Relaxed structures: TiW3Al2C2

Films of TiW3Al2C2 with (11-20) faces were cut to different thicknesses. Each has the bulk's composition, and bare surfaces. The in-plane lattice was held at the bulk's, and all atoms relaxed.

The (11-20) surface of TiW3Al2C2 (P3m1), 4.5 Å film, relaxed in PBEsol:
24
Lattice="13.5253 0 0 0 5.1798 0 0 0 15.9905" pbc="T T F"
C 0.006 0.881 6.363
C 6.757 0.799 6.501
Ti 5.655 2.449 6.453
Al 10.163 2.731 6.616
Al 3.315 4.187 6.598
W 1.194 2.464 6.697
W 12.33 4.497 6.702
W 7.993 4.391 6.794
W 1.216 0.032 7.995
Al 10.157 0.238 7.995
Al 3.428 1.623 7.995
W 7.882 1.737 7.995
W 12.33 1.766 7.995
C 6.617 3.359 7.995
C 0.012 3.492 7.995
Ti 5.549 5.112 7.995
W 7.993 4.391 9.196
W 1.194 2.464 9.294
W 12.33 4.497 9.289
Al 10.163 2.731 9.374
Al 3.315 4.187 9.392
C 6.757 0.799 9.49
Ti 5.655 2.449 9.538
C 0.006 0.881 9.627

The (11-20) surface of TiW3Al2C2 (P3m1), 6.0 Å film, relaxed in PBEsol:
32
Lattice="13.5253 0 0 0 5.1798 0 0 0 17.4858" pbc="T T F"
C 13.492 0.856 6.309
Ti 5.723 2.484 6.432
C 6.787 0.789 6.497
Al 10.154 2.704 6.637
W 1.126 2.476 6.655
Al 3.323 4.128 6.731
W 8.01 4.389 6.743
W 12.325 4.452 6.689
W 1.191 0.064 7.931
Al 3.377 1.647 7.864
W 12.312 1.759 7.946
Al 10.154 0.139 7.968
W 7.925 1.765 7.986
C 6.703 3.428 7.975
C 0.007 3.482 8.014
Ti 5.592 5.15 7.988
C 6.703 0.839 9.511
C 0.007 0.892 9.472
Ti 5.592 2.56 9.498
Al 10.154 2.729 9.517
W 12.312 4.349 9.54
W 7.925 4.355 9.5
W 1.191 2.654 9.555
Al 3.377 4.237 9.621
W 8.01 1.799 10.742
Al 10.154 0.114 10.849
Al 3.323 1.538 10.755
W 12.325 1.862 10.797
W 1.126 5.066 10.831
C 6.787 3.379 10.989
Ti 5.723 5.074 11.053
C 13.492 3.446 11.177

The (11-20) surface of TiW3Al2C2 (P3m1), 7.5 Å film, relaxed in PBEsol:
40
Lattice="13.5253 0 0 0 5.1798 0 0 0 18.9811" pbc="T T F"
C 13.483 0.86 6.332
C 6.822 0.79 6.474
Ti 5.717 2.461 6.456
Al 10.168 2.656 6.621
W 1.134 2.464 6.669
Al 3.31 4.153 6.667
W 8.055 4.408 6.745
W 12.296 4.466 6.698
Al 3.375 1.651 7.894
Ti 5.592 5.151 7.939
W 1.183 0.042 7.969
Al 10.144 0.119 8.021
W 7.928 1.747 7.997
W 12.329 1.729 7.998
C 6.728 3.437 7.953
C 13.517 3.477 8.007
C 0.014 0.88 9.491
C 6.695 0.863 9.491
W 1.256 2.606 9.491
Ti 5.582 2.595 9.491
Al 10.14 2.65 9.491
W 7.915 4.34 9.491
W 12.275 4.348 9.491
Al 3.357 4.366 9.491
W 1.183 0.042 11.012
Al 10.144 0.119 10.96
W 7.928 1.747 10.984
W 12.329 1.729 10.983
C 6.728 3.437 11.029
C 13.517 3.477 10.974
Ti 5.592 5.151 11.042
Al 3.375 1.651 11.087
W 8.055 4.408 12.236
W 1.134 2.464 12.312
Al 3.31 4.153 12.314
W 12.296 4.466 12.283
Al 10.168 2.656 12.36
C 6.822 0.79 12.507
Ti 5.717 2.461 12.525
C 13.483 0.86 12.649
